Computed properties of ScCrFe2C (P4/mmm)

This crystal was derived from ScMnCo2C (P4/mmm) by replacing Co by Fe, then replacing Mn by Cr.

VASP relaxed the cell in PBEsol, with PBE PAW potentials (C, Sc_sv, Cr_pv, Fe), a 520 eV cutoff, Gaussian smearing of 0.1 eV. That geometry also served for the hybrid HSE06 (our DFT code). A copy was also relaxed with the machine-learned potential PET-OMat-S.

Computing times, on virtual CPUs of a shared AMD EPYC server
Method | k-points | One run
PBEsol (VASP) | 10×10×10 | not given
r2SCAN (GPAW) | 10×10×10 | not given
HSE06 (our DFT code) | 8×8×8 | 51 s on 6 CPUs
HSE03 (our DFT code) | 8×8×8 | 38 s on 6 CPUs
PET-OMat-S | n/a | under 1 s on 1 CPU
One run is the wall time to compute the 5-atom cell from scratch, at fixed geometry with those k-points, plus any analysis of its bands, orbitals and charges, which differs between methods.

The formation energy's elemental references include diamond-cubic C. HSE06 tends to make a metal's bands too wide and its moments too large, so a GGA is often nearer to measurement. The density of states is a broadened average over interpolated bands, and can be 20% or more from the value at the Fermi level itself. Bulk ScCrFe2C was computed with parallel spins. At its relaxed geometry under PBEsol, the lower of two antiparallel starts ends about 15 meV per magnetic atom higher, and no other order was tried.

The crystal is tetragonal (P4/mmm). Its primitive cell in extended XYZ format, in Å:
5
Lattice="3.8055 0 0 0 3.8055 0 0 0 3.8852" pbc="T T T"
C 1.903 1.903 1.943
Sc 0 0 0
Cr 1.903 1.903 0
Fe 0 1.903 1.943
Fe 1.903 0 1.943

Property | Method and value
Formation energy (eV/atom) | PBEsol gives −0.134, PET-OMat-S gives −0.101
Spin moment per atom (μB) | PBEsol gives 0.47, HSE06 gives 1.23
Volume per atom (Å³) | PBEsol gives 11.25, PET-OMat-S gives 11.72
Bulk modulus (GPa) | PET-OMat-S gives 153
Density of states at E_F (states/eV per atom) | PBEsol gives 1.00, HSE06 gives 0.32

It has no band gap in PBEsol, and the states at the Fermi level are mainly Fe d and Cr d. It has none in HSE06 or HSE03 either. Local-orbital PBEsol in the program CP2K has no result, as it didn't converge within the allowed steps. OFR2 in the program VASP has no result, as it failed a test of convergence.

At 0 K, PBEsol in our DFT code finds no imaginary vibration at the zone centre.